Relaxed structures: Mn2GeO4

Films of Mn2GeO4 with (010) faces were cut to different thicknesses. Each has the bulk's composition, and bare surfaces. The in-plane lattice was held at the bulk's, and all atoms relaxed.

Mn2GeO4 (Pbam), spin-polarized, not the ground state, relaxed in HSE06:
{"group": "Pbam", "cell": {"a": 5.259, "b": 9.293, "c": 2.957}, "sites": [["Ge", "2b", 0, 0, 0.5], ["Mn", "4g", 0.0616, 0.3235, 0], ["O", "4g", 0.2285, 0.0441, 0], ["O", "4h", 0.1316, 0.814, 0.5]]}

Mn2GeO4 (Pbam), spin-polarized, not the ground state, relaxed in PBEsol:
{"group": "Pbam", "cell": {"a": 5.237, "b": 9.287, "c": 2.949}, "sites": [["Ge", "2b", 0, 0, 0.5], ["Mn", "4g", 0.0598, 0.3247, 0], ["O", "4g", 0.2327, 0.0429, 0], ["O", "4h", 0.1317, 0.8113, 0.5]]}

Mn2GeO4 (Pbam), spin-polarized, not the ground state, relaxed in r2SCAN:
{"group": "Pbam", "cell": {"a": 5.262, "b": 9.29, "c": 2.955}, "sites": [["Ge", "2b", 0, 0, 0.5], ["Mn", "4g", 0.0609, 0.3242, 0], ["O", "4g", 0.2296, 0.044, 0], ["O", "4h", 0.1311, 0.8132, 0.5]]}

Mn2GeO4 (Pbam), spin-polarized, not the ground state, relaxed in r2SCAN+rVV10:
{"group": "Pbam", "cell": {"a": 5.253, "b": 9.252, "c": 2.947}, "sites": [["Ge", "2b", 0, 0, 0.5], ["Mn", "4g", 0.0612, 0.3243, 0], ["O", "4g", 0.2299, 0.0441, 0], ["O", "4h", 0.131, 0.8127, 0.5]]}

The (010) surface of Mn2GeO4 (Pbam), 4.6 Å film, spin-polarized, not the ground state, relaxed in HSE06:
7
Lattice="2.957 0 0 0 5.259 0 0 0 16.5042" pbc="T T F"
O 1.478 4.282 6.678
Mn 0 2.998 6.817
O 0 1.151 7.649
Ge 1.478 0 8.252
O 0 4.108 8.855
Mn 0 2.262 9.687
O 1.478 0.977 9.826

The (010) surface of Mn2GeO4 (Pbam), 4.6 Å film, spin-polarized, not the ground state, relaxed in PBEsol:
7
Lattice="2.9493 0 0 0 5.2369 0 0 0 16.5042" pbc="T T F"
O 1.475 4.199 6.671
Mn 0 2.957 6.842
O 0 1.141 7.628
Ge 1.475 0 8.252
O 0 4.096 8.876
Mn 0 2.279 9.662
O 1.475 1.038 9.833

The (010) surface of Mn2GeO4 (Pbam), 4.6 Å film, spin-polarized, not the ground state, relaxed in r2SCAN:
7
Lattice="2.9546 0 0 0 5.2616 0 0 0 16.5042" pbc="T T F"
O 1.477 4.278 6.677
Mn 0 2.988 6.815
O 0 1.154 7.647
Ge 1.477 0 8.252
O 0 4.107 8.857
Mn 0 2.273 9.689
O 1.477 0.984 9.827

The (010) surface of Mn2GeO4 (Pbam), 4.6 Å film, spin-polarized, not the ground state, relaxed in r2SCAN+rVV10:
7
Lattice="2.9467 0 0 0 5.2527 0 0 0 16.5042" pbc="T T F"
O 1.473 4.276 6.675
Mn 0 2.983 6.815
O 0 1.155 7.65
Ge 1.473 0 8.252
O 0 4.098 8.854
Mn 0 2.27 9.689
O 1.473 0.977 9.829

The (010) surface of Mn2GeO4 (Pbam), 9.3 Å film, spin-polarized, not the ground state, relaxed in HSE06:
14
Lattice="2.957 0 0 0 5.259 0 0 0 21.1463" pbc="T T F"
O 1.478 4.263 6.631
Mn 0 2.981 6.872
O 0 1.132 7.629
Ge 1.478 0.019 8.155
O 0 4.13 8.823
O 1.478 0.858 9.843
Mn 0 2.395 10.041
Mn 0 5.024 11.105
O 1.478 3.487 11.303
O 0 1.501 12.323
Ge 1.478 2.648 12.992
O 0 3.762 13.518
Mn 0 0.351 14.275
O 1.478 1.633 14.515

The (010) surface of Mn2GeO4 (Pbam), 9.3 Å film, spin-polarized, not the ground state, relaxed in PBEsol:
14
Lattice="2.9493 0 0 0 5.2369 0 0 0 21.1463" pbc="T T F"
O 1.475 4.214 6.619
Mn 0 2.959 6.882
O 0 1.14 7.611
Ge 1.475 0.022 8.157
O 0 4.103 8.818
O 1.475 0.87 9.863
Mn 0 2.403 10.015
Mn 0 5.022 11.131
O 1.475 3.488 11.283
O 0 1.485 12.328
Ge 1.475 2.641 12.989
O 0 3.758 13.536
Mn 0 0.34 14.264
O 1.475 1.595 14.527

The (010) surface of Mn2GeO4 (Pbam), 9.3 Å film, spin-polarized, not the ground state, relaxed in r2SCAN:
14
Lattice="2.9546 0 0 0 5.2616 0 0 0 21.1463" pbc="T T F"
O 1.477 4.268 6.629
Mn 0 2.98 6.869
O 0 1.145 7.639
Ge 1.477 0.019 8.16
O 0 4.127 8.82
O 1.477 0.851 9.857
Mn 0 2.395 10.021
Mn 0 5.026 11.125
O 1.477 3.482 11.289
O 0 1.496 12.326
Ge 1.477 2.65 12.986
O 0 3.776 13.507
Mn 0 0.349 14.277
O 1.477 1.638 14.517

The (010) surface of Mn2GeO4 (Pbam), 9.3 Å film, spin-polarized, not the ground state, relaxed in r2SCAN+rVV10:
14
Lattice="2.9467 0 0 0 5.2527 0 0 0 21.1463" pbc="T T F"
O 1.473 4.271 6.634
Mn 0 2.978 6.876
O 0 1.151 7.659
Ge 1.473 0.019 8.171
O 0 4.116 8.822
O 1.473 0.84 9.869
Mn 0 2.384 10.013
Mn 0 5.01 11.133
O 1.473 3.466 11.277
O 0 1.49 12.324
Ge 1.473 2.645 12.975
O 0 3.777 13.487
Mn 0 0.352 14.27
O 1.473 1.644 14.513

The (010) surface of Mn2GeO4 (Pbam), 13.9 Å film, spin-polarized, not the ground state, relaxed in HSE06:
21
Lattice="2.957 0 0 0 5.259 0 0 0 25.7885" pbc="T T F"
O 1.478 4.278 6.61
Mn 0 2.988 6.845
O 0 1.148 7.669
Ge 1.478 5.256 8.165
O 0 4.106 8.783
O 1.478 0.797 9.872
Mn 0 2.348 9.955
O 1.478 3.416 11.212
Mn 0 4.989 11.179
O 0 1.465 12.389
Ge 1.478 2.63 12.894
O 0 3.794 13.399
Mn 0 0.27 14.61
O 1.478 1.843 14.577
Mn 0 2.911 15.833
O 1.478 4.462 15.916
O 0 1.153 17.006
Ge 1.478 0.003 17.624
O 0 4.111 18.119
Mn 0 2.271 18.943
O 1.478 0.981 19.178

The (010) surface of Mn2GeO4 (Pbam), 13.9 Å film, spin-polarized, not the ground state, relaxed in PBEsol:
21
Lattice="2.9493 0 0 0 5.2369 0 0 0 25.7885" pbc="T T F"
O 1.475 4.207 6.598
Mn 0 2.944 6.855
O 0 1.135 7.649
Ge 1.475 5.218 8.165
O 0 4.057 8.777
O 1.475 0.793 9.889
Mn 0 2.339 9.941
O 1.475 3.4 11.187
Mn 0 4.974 11.205
O 0 1.435 12.403
Ge 1.475 2.618 12.894
O 0 3.802 13.386
Mn 0 0.263 14.584
O 1.475 1.837 14.602
Mn 0 2.898 15.848
O 1.475 4.444 15.899
O 0 1.18 17.011
Ge 1.475 0.018 17.623
O 0 4.102 18.139
Mn 0 2.293 18.933
O 1.475 1.03 19.191

The (010) surface of Mn2GeO4 (Pbam), 13.9 Å film, spin-polarized, not the ground state, relaxed in r2SCAN:
21
Lattice="2.9546 0 0 0 5.2616 0 0 0 25.7885" pbc="T T F"
O 1.477 4.274 6.612
Mn 0 2.977 6.846
O 0 1.152 7.682
Ge 1.477 5.25 8.173
O 0 4.094 8.784
O 1.477 0.784 9.889
Mn 0 2.341 9.943
O 1.477 3.401 11.2
Mn 0 4.985 11.197
O 0 1.453 12.405
Ge 1.477 2.631 12.894
O 0 3.809 13.383
Mn 0 0.277 14.591
O 1.477 1.86 14.589
Mn 0 2.921 15.846
O 1.477 4.478 15.899
O 0 1.167 17.004
Ge 1.477 0.011 17.616
O 0 4.11 18.107
Mn 0 2.285 18.942
O 1.477 0.987 19.177

The (010) surface of Mn2GeO4 (Pbam), 13.9 Å film, spin-polarized, not the ground state, relaxed in r2SCAN+rVV10:
21
Lattice="2.9467 0 0 0 5.2527 0 0 0 25.7885" pbc="T T F"
O 1.473 4.276 6.628
Mn 0 2.975 6.865
O 0 1.158 7.711
Ge 1.473 5.241 8.195
O 0 4.084 8.798
O 1.473 0.773 9.912
Mn 0 2.331 9.948
O 1.473 3.385 11.198
Mn 0 4.97 11.213
O 0 1.444 12.416
Ge 1.473 2.626 12.894
O 0 3.809 13.372
Mn 0 0.283 14.576
O 1.473 1.867 14.59
Mn 0 2.922 15.84
O 1.473 4.479 15.876
O 0 1.168 16.99
Ge 1.473 0.012 17.594
O 0 4.095 18.077
Mn 0 2.278 18.924
O 1.473 0.977 19.161
